Relaxed structures: CuGaS2

In CuGaS2, one S atom in 16 was replaced by Se or Sb. All runs used one cell of 32 atoms, in which the atoms and the lattice relaxed.

Se substituting for S in CuGaS2 (I-42d), 1 in 16, relaxed in r2SCAN (VASP):
32
Lattice="5.341 -5.3366 -0.0026 -5.341 -5.3366 0.0026 0.0051 5.3366 -10.5437" pbc="T T T"
Ga -2.657 2.665 -10.539
Cu 0.006 5.317 -10.538
S 1.353 -1.314 -9.25
S -1.345 -4.013 -9.247
S -3.992 -1.357 -9.237
S -1.31 1.329 -9.243
Cu -0.073 -2.588 -8.008
Ga -2.636 -0.027 -7.945
Ga 2.675 0.002 -7.907
Cu 0.009 2.664 -7.91
Se 1.338 -3.947 -6.59
S -1.337 -1.337 -6.584
S 4.013 -1.337 -6.597
S 1.338 1.328 -6.59
Cu -2.673 -2.673 -5.269
Ga 0.001 0.002 -5.274
Ga -0.029 -5.364 -5.233
Cu 2.75 -2.588 -5.173
S 1.327 -6.693 -3.941
S -1.355 -4.008 -3.935
S 4.022 -4.013 -3.934
S 1.324 -1.314 -3.931
Ga 0.01 -8.021 -2.614
Cu 2.671 -5.356 -2.643
Cu -2.676 -5.334 -2.607
Ga -0.007 -2.672 -2.64
S -1.335 -6.684 -1.317
S -4.005 -4.008 -1.288
S 1.336 -4.008 -1.346
S -1.335 -1.343 -1.317
Cu 0.007 -5.334 -0.028
Ga 2.662 -2.685 -0.023

Se substituting for S in CuGaS2 (I-42d), 1 in 16, relaxed in PBEsol (GPAW):
32
Lattice="5.3311 -5.3275 -0.0021 -5.3311 -5.3275 0.0021 0.0042 5.3275 -10.5778" pbc="T T T"
Ga -2.651 2.66 -10.571
Cu 0.003 5.31 -10.572
S -1.311 -4.005 -9.278
S -4.022 -1.355 -9.268
S 1.318 -1.311 -9.28
S -1.276 1.324 -9.271
Cu -0.076 -2.583 -8.03
Ga -2.638 -0.027 -7.969
Ga 2.671 0.003 -7.931
Cu 0.007 2.657 -7.936
Se 1.335 -3.907 -6.612
S -1.339 -1.366 -6.604
S 4.01 -1.366 -6.62
S 1.335 1.36 -6.612
Ga -0.022 -5.354 -5.252
Cu -2.668 -2.671 -5.285
Ga 0 0.003 -5.292
Cu 2.747 -2.583 -5.193
S 1.361 -6.682 -3.954
S -1.385 -4.003 -3.95
S 3.982 -4.005 -3.946
S 1.353 -1.311 -3.944
Cu 2.668 -5.345 -2.651
Ga -0.009 -2.668 -2.65
Ga 0.012 -8.008 -2.621
Cu -2.67 -5.326 -2.616
S 1.331 -4.035 -1.352
S -1.332 -6.64 -1.322
S -3.996 -4.035 -1.291
S -1.332 -1.307 -1.322
Cu 0.005 -5.326 -0.027
Ga 2.654 -2.681 -0.024

Sb substituting for S in CuGaS2 (I-42d), 1 in 16, spin-polarized, relaxed in r2SCAN (VASP):
32
Lattice="5.35 -5.3467 -0.0213 -5.35 -5.3467 0.0213 0.0422 5.3467 -10.6708" pbc="T T T"
Ga -2.595 2.655 -10.653
Cu 0.032 5.29 -10.639
S -1.313 -4.032 -9.359
S -3.953 -1.421 -9.366
S 1.422 -1.274 -9.42
S -1.227 1.304 -9.404
Cu -0.114 -2.468 -8.205
Ga -2.629 -0.018 -8.096
Ga 2.717 0.005 -7.994
Cu 0.026 2.66 -8.019
Sb 1.364 -3.783 -6.675
S -1.337 -1.342 -6.661
S 4.065 -1.342 -6.688
S 1.364 1.322 -6.675
Ga 0.011 0.005 -5.355
Cu -2.648 -2.686 -5.309
Ga 0.007 -5.365 -5.232
Cu 2.842 -2.468 -5.144
S 1.33 -6.767 -3.961
S 4.041 -4.032 -3.991
S -1.395 -4.043 -3.924
S 1.306 -1.274 -3.93
Cu 2.696 -5.404 -2.71
Ga -0.028 -2.692 -2.675
Ga 0.032 -8.078 -2.614
Cu -2.687 -5.352 -2.561
S 1.355 -4.038 -1.428
S -1.332 -6.738 -1.329
S -1.332 -1.357 -1.329
S -4.019 -4.038 -1.229
Cu 0.022 -5.352 -0.096
Ga 2.654 -2.731 -0.065

Sb substituting for S in CuGaS2 (I-42d), 1 in 16, spin-polarized, relaxed in PBEsol (GPAW):
32
Lattice="5.3334 -5.3306 -0.0191 -5.3334 -5.3306 0.0191 0.0374 5.3306 -10.7076" pbc="T T T"
Ga -2.592 2.646 -10.687
Cu 0.027 5.271 -10.674
S 1.38 -1.266 -9.451
S -1.279 -4.022 -9.392
S -3.982 -1.419 -9.394
S -1.198 1.298 -9.428
Cu -0.122 -2.456 -8.24
Ga -2.635 -0.012 -8.117
Ga 2.709 0.003 -8.018
Cu 0.024 2.647 -8.04
Sb 1.357 -3.74 -6.697
S -1.343 -1.372 -6.685
S 4.056 -1.372 -6.709
S 1.357 1.35 -6.697
Ga 0.004 0.003 -5.376
Ga 0.016 -5.343 -5.258
Cu -2.644 -2.684 -5.335
Cu 2.836 -2.456 -5.154
S 1.362 -6.75 -3.981
S 3.993 -4.022 -4.002
S -1.422 -4.032 -3.947
S 1.333 -1.266 -3.943
Cu 2.686 -5.39 -2.72
Ga -0.028 -2.685 -2.688
Ga 0.031 -8.055 -2.624
Cu -2.679 -5.33 -2.57
S 1.351 -4.06 -1.436
S -1.329 -6.682 -1.334
S -1.329 -1.321 -1.334
S -4.008 -4.06 -1.231
Cu 0.022 -5.33 -0.097
Ga 2.645 -2.724 -0.063
